Relaxed structures: C6N6O3

Hydrostatic pressure was applied to C6N6O3. The atoms and the lattice relaxed at each pressure.

C6N6O3 (P63/m), relaxed in rVV10 (our DFT code):
{"group": "P6_3/m", "cell": {"a": 9.026, "c": 5.437}, "sites": [["C", "6h", 0.1468, 0.5274, 0.25], ["C", "6h", 0.2036, 0.7108, 0.25], ["N", "6h", 0.0203, 0.2107, 0.75], ["N", "6h", 0.0823, 0.7524, 0.25], ["O", "6h", 0.0058, 0.5866, 0.75]]}

C6N6O3 (P63/m), relaxed in HSE06+D3(BJ) (our DFT code):
{"group": "P6_3/m", "cell": {"a": 9.18, "c": 5.548}, "sites": [["C", "6h", 0.1523, 0.529, 0.25], ["C", "6h", 0.2052, 0.7069, 0.25], ["N", "6h", 0.0138, 0.2192, 0.75], ["N", "6h", 0.0855, 0.7457, 0.25], ["O", "6h", 0.0055, 0.4168, 0.25]]}

C6N6O3 (P63/m), relaxed in LDA (CP2K):
{"group": "P6_3/m", "cell": {"a": 8.82, "c": 5.244}, "sites": [["C", "6h", 0.1444, 0.5262, 0.25], ["C", "6h", 0.2024, 0.7119, 0.25], ["N", "6h", 0.0251, 0.2072, 0.75], ["N", "6h", 0.0802, 0.7544, 0.25], ["O", "6h", 0.0106, 0.5893, 0.75]]}

C6N6O3 (P63/m), at 1 GPa, relaxed in r2SCAN+D3(BJ) (our DFT code):
{"group": "P6_3/m", "cell": {"a": 8.903, "c": 5.275}, "sites": [["C", "6h", 0.1455, 0.5267, 0.25], ["C", "6h", 0.2033, 0.7113, 0.25], ["N", "6h", 0.0225, 0.2113, 0.75], ["N", "6h", 0.0811, 0.7529, 0.25], ["O", "6h", 0.0075, 0.5874, 0.75]]}

C6N6O3 (P63/m), at 1 GPa, relaxed in rVV10 (our DFT code):
{"group": "P6_3/m", "cell": {"a": 8.864, "c": 5.321}, "sites": [["C", "6h", 0.1435, 0.5258, 0.25], ["C", "6h", 0.2022, 0.7125, 0.25], ["N", "6h", 0.0255, 0.2075, 0.75], ["N", "6h", 0.079, 0.7552, 0.25], ["O", "6h", 0.0122, 0.5896, 0.75]]}

C6N6O3 (P63/m), at 1 GPa, relaxed in HSE06+D3(BJ) (our DFT code):
{"group": "P6_3/m", "cell": {"a": 8.938, "c": 5.392}, "sites": [["C", "6h", 0.1472, 0.527, 0.25], ["C", "6h", 0.2034, 0.7098, 0.25], ["N", "6h", 0.0195, 0.2117, 0.75], ["N", "6h", 0.0816, 0.751, 0.25], ["O", "6h", 0.0042, 0.587, 0.75]]}

C6N6O3 (P63/m), at 2 GPa, relaxed in r2SCAN+D3(BJ) (our DFT code):
{"group": "P6_3/m", "cell": {"a": 8.781, "c": 5.192}, "sites": [["C", "6h", 0.143, 0.5256, 0.25], ["C", "6h", 0.2023, 0.7127, 0.25], ["N", "6h", 0.0264, 0.2088, 0.75], ["N", "6h", 0.0787, 0.755, 0.25], ["O", "6h", 0.0125, 0.5895, 0.75]]}

C6N6O3 (P63/m), at 2 GPa, relaxed in rVV10 (our DFT code):
{"group": "P6_3/m", "cell": {"a": 8.759, "c": 5.234}, "sites": [["C", "6h", 0.1414, 0.5248, 0.25], ["C", "6h", 0.2013, 0.7136, 0.25], ["N", "6h", 0.0294, 0.206, 0.75], ["N", "6h", 0.0768, 0.7567, 0.25], ["O", "6h", 0.0164, 0.5915, 0.75]]}

C6N6O3 (P63/m), at 2 GPa, relaxed in HSE06+D3(BJ) (our DFT code):
{"group": "P6_3/m", "cell": {"a": 8.808, "c": 5.279}, "sites": [["C", "6h", 0.1446, 0.5258, 0.25], ["C", "6h", 0.2023, 0.7113, 0.25], ["N", "6h", 0.0235, 0.209, 0.75], ["N", "6h", 0.0792, 0.7534, 0.25], ["O", "6h", 0.0094, 0.5891, 0.75]]}

C6N6O3 (P63/m), at 4 GPa, relaxed in r2SCAN+D3(BJ) (our DFT code) (doubtful):
{"group": "P6_3/m", "cell": {"a": 8.619, "c": 5.068}, "sites": [["C", "6h", 0.1398, 0.524, 0.25], ["C", "6h", 0.201, 0.7144, 0.25], ["N", "6h", 0.0324, 0.2066, 0.75], ["N", "6h", 0.0752, 0.7574, 0.25], ["O", "6h", 0.019, 0.5922, 0.75]]}

C6N6O3 (P63/m), at 4 GPa, relaxed in rVV10 (our DFT code):
{"group": "P6_3/m", "cell": {"a": 8.611, "c": 5.11}, "sites": [["C", "6h", 0.1386, 0.5233, 0.25], ["C", "6h", 0.2, 0.715, 0.25], ["N", "6h", 0.0352, 0.2045, 0.75], ["N", "6h", 0.0733, 0.7584, 0.25], ["O", "6h", 0.0224, 0.5942, 0.75]]}

C6N6O3 (P63/m), at 4 GPa, relaxed in HSE06+D3(BJ) (our DFT code):
{"group": "P6_3/m", "cell": {"a": 8.642, "c": 5.123}, "sites": [["C", "6h", 0.1412, 0.5242, 0.25], ["C", "6h", 0.2009, 0.7131, 0.25], ["N", "6h", 0.0294, 0.2065, 0.75], ["N", "6h", 0.0756, 0.7559, 0.25], ["O", "6h", 0.0161, 0.592, 0.75]]}

C6N6O3 (P63/m), at 4 GPa, relaxed in LDA (CP2K):
{"group": "P6_3/m", "cell": {"a": 8.449, "c": 4.967}, "sites": [["C", "6h", 0.1371, 0.5221, 0.25], ["C", "6h", 0.1987, 0.7153, 0.25], ["N", "6h", 0.0396, 0.2025, 0.75], ["N", "6h", 0.0711, 0.7589, 0.25], ["O", "6h", 0.0258, 0.5966, 0.75]]}
